Relaxed structures: Nb2Sn2S5Se3

In Nb2Sn2S5Se3, a fraction x of the Nb atoms was replaced by Mo. Every composition used one cell of 12 atoms with 2 of these sites, and the atoms and the lattice relaxed.

Nb2Sn2S5Se3 (Cm), unstable to distortion according to a learned potential, relaxed in r2SCAN+rVV10 (VASP):
{"group": "Cm", "cell": {"a": 24.709, "b": 3.601, "c": 6.587, "beta": 104.56}, "sites": [["Nb", "2a", 0.0566, 0, 0.4013], ["Nb", "2a", 0.3029, 0, 0.968], ["S", "2a", 0.0037, 0.5, 0.517], ["S", "2a", 0.1238, 0, 0.7679], ["S", "2a", 0.2515, 0.5, 0.7416], ["S", "2a", 0.2524, 0, 0.2335], ["S", "2a", 0.3674, 0.5, 0.1716], ["Se", "2a", 0.1279, 0.5, 0.3166], ["Se", "2a", 0.3773, 0, 0.7264], ["Se", "2a", 0.4994, 0.5, 0.0262], ["Sn", "2a", 0.0704, 0.5, 0.9112], ["Sn", "2a", 0.3167, 0.5, 0.4688]]}

NbMoSn2S5Se3 (Cm), unstable to distortion according to a learned potential, relaxed in r2SCAN+rVV10 (VASP):
{"group": "Cm", "cell": {"a": 24.613, "b": 3.545, "c": 6.6, "beta": 105.03}, "sites": [["Mo", "2a", 0.0549, 0, 0.398], ["Nb", "2a", 0.3042, 0, 0.9691], ["S", "2a", 0.0045, 0.5, 0.5162], ["S", "2a", 0.1235, 0, 0.7581], ["S", "2a", 0.2514, 0.5, 0.7397], ["S", "2a", 0.2517, 0, 0.2306], ["S", "2a", 0.3688, 0.5, 0.177], ["Se", "2a", 0.1248, 0.5, 0.3172], ["Se", "2a", 0.3786, 0, 0.7287], ["Se", "2a", 0.4996, 0.5, 0.0412], ["Sn", "2a", 0.0717, 0.5, 0.9053], ["Sn", "2a", 0.3163, 0.5, 0.4687]]}

NbMoSn2S5Se3 (Cm), unstable to distortion according to a learned potential, relaxed in LDA (SIESTA):
{"group": "Cm", "cell": {"a": 23.441, "b": 3.5, "c": 6.6, "beta": 105.66}, "sites": [["Mo", "2a", 0.0571, 0, 0.4085], ["Nb", "2a", 0.3051, 0, 0.9657], ["S", "2a", 0.0014, 0.5, 0.5128], ["S", "2a", 0.1269, 0, 0.7572], ["S", "2a", 0.2468, 0, 0.2124], ["S", "2a", 0.2486, 0.5, 0.7405], ["S", "2a", 0.3715, 0.5, 0.1741], ["Se", "2a", 0.1297, 0.5, 0.3235], ["Se", "2a", 0.3826, 0, 0.7358], ["Se", "2a", 0.4952, 0.5, 0.048], ["Sn", "2a", 0.0705, 0.5, 0.9081], ["Sn", "2a", 0.3146, 0.5, 0.4634]]}

Mo2Sn2S5Se3 (Cm), unstable to distortion according to a learned potential, relaxed in rev-vdW-DF2 (VASP):
{"group": "Cm", "cell": {"a": 24.059, "b": 3.494, "c": 6.682, "beta": 104.79}, "sites": [["Mo", "2a", 0.0552, 0, 0.4044], ["Mo", "2a", 0.3027, 0, 0.9655], ["S", "2a", 0.0023, 0.5, 0.5217], ["S", "2a", 0.1262, 0, 0.7543], ["S", "2a", 0.2493, 0, 0.2039], ["S", "2a", 0.252, 0.5, 0.7435], ["S", "2a", 0.3679, 0.5, 0.1663], ["Se", "2a", 0.1274, 0.5, 0.3222], ["Se", "2a", 0.3795, 0, 0.739], ["Se", "2a", 0.4972, 0.5, 0.0538], ["Sn", "2a", 0.0729, 0.5, 0.9094], ["Sn", "2a", 0.3174, 0.5, 0.4661]]}

Mo2Sn2S5Se3 (Cm), unstable to distortion according to a learned potential, relaxed in r2SCAN+rVV10 (VASP):
{"group": "Cm", "cell": {"a": 24.431, "b": 3.503, "c": 6.601, "beta": 104.52}, "sites": [["Mo", "2a", 0.0554, 0, 0.4022], ["Mo", "2a", 0.3014, 0, 0.9663], ["S", "2a", 0.0041, 0.5, 0.5226], ["S", "2a", 0.1246, 0, 0.7596], ["S", "2a", 0.2517, 0, 0.2156], ["S", "2a", 0.2531, 0.5, 0.7423], ["S", "2a", 0.3663, 0.5, 0.1656], ["Se", "2a", 0.1261, 0.5, 0.319], ["Se", "2a", 0.3773, 0, 0.7321], ["Se", "2a", 0.4997, 0.5, 0.0477], ["Sn", "2a", 0.0723, 0.5, 0.9093], ["Sn", "2a", 0.3178, 0.5, 0.4675]]}
